Relaxed structures: Ta2W2S7Se

One point defect at a time was put into Ta2W2S7Se: Se-on-S antisite (site 3 of 7); Se-on-S antisite (site 7 of 7). The perfect cell has 36 atoms. Its lattice was held, and the atoms relaxed.

A neutral Se-on-S antisite (site 3 of 7) in Ta2W2S7Se (P3m1), 36-atom cell, relaxed in PBE+D3(BJ) (VASP):
{"group": "P31m", "cell": {"a": 5.618, "c": 24.256}, "sites": [["S", "1a", 0, 0, 0.0634], ["S", "1a", 0, 0, 0.1906], ["S", "1a", 0, 0, 0.69], ["S", "2b", "1/3", "2/3", 0.0634], ["S", "2b", "1/3", "2/3", 0.1906], ["S", "2b", "1/3", "2/3", 0.5603], ["S", "2b", "1/3", "2/3", 0.6914], ["S", "3c", 0, 0.3332, 0.8086], ["S", "3c", 0, 0.3332, 0.3086], ["S", "3c", 0, 0.3337, 0.4394], ["Se", "1a", 0, 0, 0.5531], ["Se", "3c", 0, 0.3334, 0.9421], ["Ta", "1a", 0, 0, 0.3741], ["Ta", "2b", "1/3", "2/3", 0.3742], ["Ta", "3c", 0, 0.3359, 0.6257], ["W", "1a", 0, 0, 0.8716], ["W", "2b", "1/3", "2/3", 0.8715], ["W", "3c", 0, 0.3333, 0.127]]}

A neutral Se-on-S antisite (site 7 of 7) in Ta2W2S7Se (P3m1), 36-atom cell, relaxed in PBE+D3(BJ) (VASP):
{"group": "P31m", "cell": {"a": 5.618, "c": 24.256}, "sites": [["S", "1a", 0, 0, 0.3092], ["S", "1a", 0, 0, 0.8084], ["S", "2b", "1/3", "2/3", 0.3078], ["S", "2b", "1/3", "2/3", 0.4388], ["S", "2b", "1/3", "2/3", 0.8084], ["S", "3c", 0, 0.6662, 0.5597], ["S", "3c", 0, 0.6666, 0.0631], ["S", "3c", 0, 0.6668, 0.6905], ["S", "3c", 0, 0.6668, 0.1903], ["Se", "1a", 0, 0, 0.4461], ["Se", "1a", 0, 0, 0.9418], ["Se", "2b", "1/3", "2/3", 0.9418], ["Ta", "1a", 0, 0, 0.6251], ["Ta", "2b", "1/3", "2/3", 0.6251], ["Ta", "3c", 0, 0.6641, 0.3735], ["W", "1a", 0, 0, 0.1267], ["W", "2b", "1/3", "2/3", 0.1267], ["W", "3c", 0, 0.6667, 0.8713]]}
